Relaxed structures: HCl

In HCl at 1.5 GPa, every Cl atom was replaced by F, Br or I. Each began in the structure of HCl, and the atoms and the lattice relaxed at 1.5 GPa within its symmetry.

HF (Fm-3m), at 1.5 GPa, relaxed in r2SCAN+rVV10 (VASP):
{"group": "Fm-3m", "cell": {"a": 3.424}, "sites": [["F", "4b", 0, 0, 0.5], ["H", "4a", 0, 0, 0]]}

HF (Fm-3m), at 1.5 GPa, relaxed in rev-vdW-DF2 (VASP):
{"group": "Fm-3m", "cell": {"a": 3.457}, "sites": [["F", "4b", 0, 0, 0.5], ["H", "4a", 0, 0, 0]]}

HBr (Fm-3m), at 1.5 GPa, relaxed in r2SCAN+rVV10 (VASP):
{"group": "Fm-3m", "cell": {"a": 4.796}, "sites": [["Br", "4b", 0, 0, 0.5], ["H", "4a", 0, 0, 0]]}

HBr (Fm-3m), at 1.5 GPa, relaxed in rev-vdW-DF2 (VASP):
{"group": "Fm-3m", "cell": {"a": 4.798}, "sites": [["Br", "4b", 0, 0, 0.5], ["H", "4a", 0, 0, 0]]}

HI (Fm-3m), at 1.5 GPa, relaxed in r2SCAN+rVV10 (VASP):
{"group": "Fm-3m", "cell": {"a": 5.23}, "sites": [["H", "4a", 0, 0, 0], ["I", "4b", 0, 0, 0.5]]}

HI (Fm-3m), at 1.5 GPa, relaxed in rev-vdW-DF2 (VASP):
{"group": "Fm-3m", "cell": {"a": 5.209}, "sites": [["H", "4a", 0, 0, 0], ["I", "4b", 0, 0, 0.5]]}

HI (Fm-3m), at 1.5 GPa, relaxed in LDA (GPAW):
{"group": "Fm-3m", "cell": {"a": 5.101}, "sites": [["H", "4a", 0, 0, 0], ["I", "4b", 0, 0, 0.5]]}
